Relaxed structures: BeTe

In BeTe, every Be atom was replaced by Mg or Zn. Each began in the structure of BeTe, and the atoms and the lattice relaxed within its symmetry.

BeTe (P-3m1), relaxed in LDA (VASP):
{"group": "P-3m1", "cell": {"a": 3.892, "c": 6.8}, "sites": [["Be", "2d", "1/3", "2/3", 0.1149], ["Te", "2d", "1/3", "2/3", 0.7491]]}

ZnTe (P-3m1), relaxed in rev-vdW-DF2 (Quantum ESPRESSO) (doubtful: two programs disagree under rev-vdW-DF2):
{"group": "P-3m1", "cell": {"a": 4.284, "c": 7.115}, "sites": [["Te", "2d", "1/3", "2/3", 0.7331], ["Zn", "2d", "1/3", "2/3", 0.1273]]}

ZnTe (P-3m1), relaxed in r2SCAN+rVV10 (VASP):
{"group": "P-3m1", "cell": {"a": 4.273, "c": 7.148}, "sites": [["Te", "2d", "1/3", "2/3", 0.7383], ["Zn", "2d", "1/3", "2/3", 0.128]]}
